ZrGeH2 (Pmm2)

ZrGeH2 was built from ZrTiH2 (Pmm2; itself made from TiH by substitution) by replacing Ti by Ge.

Method
We optimised the atoms and lattice with plane-wave PBE in VASP, keeping the symmetry. For comparison we relaxed it with the machine-learned potential PET-OMat-S.

Computing times, on virtual CPUs of a shared server
Method | k-points | One run
PBE (VASP) | 11×11×2 | 3.4 min on 2 CPUs
TPSS (VASP) | 11×11×2 | 11 min on 4 CPUs
PET-OMat-S | n/a | under 1 s on 1 CPU
One run is the wall time to compute the 12-atom cell from scratch, at fixed geometry with those k-points, plus any analysis of its bands, orbitals and charges, which differs between methods.

A machine-learned potential finds that this structure, once disturbed, distorts and gains at least 180 meV per atom. The density of states is a broadened average over interpolated bands, and can be 20% or more from the value at the Fermi level itself.

Structure
data_ZrGeH2
_symmetry_space_group_name_H-M 'Pmm2'
_symmetry_Int_Tables_number 25
_cell_length_a 3.243
_cell_length_b 3.506
_cell_length_c 13.637
_cell_angle_alpha 90
_cell_angle_beta 90
_cell_angle_gamma 90
loop_
_atom_site_label
_atom_site_fract_x
_atom_site_fract_y
_atom_site_fract_z
H1 0 0 0.9643
H2 0 0 0.7349
H3 0 0 0.5552
H4 0 0 0.4046
H5 0 0 0.2581
H6 0 0 0.1178
Ge1 0 0.5 0.7969
Ge2 0.5 0 0.0305
Ge3 0.5 0 0.3297
Zr1 0 0.5 0.4656
Zr2 0.5 0 0.6465
Zr3 0 0.5 0.1959

Properties
Property | PBE | PET-OMat-S
Formation energy (eV/atom) | 0.059 | 0.012
Volume per atom (Å³) | 12.92 | 12.19
Density of states within 0.4 eV of E_F (states/eV per atom) | 0.38 | n/a

It has no band gap in PBE, and the states at the Fermi level are mainly Zr d.

Stability
At 0 K, PET-OMat-S finds it unstable, with imaginary vibration at the zone centre (down to 429i cm⁻¹). In PBE it is unstable against its elements.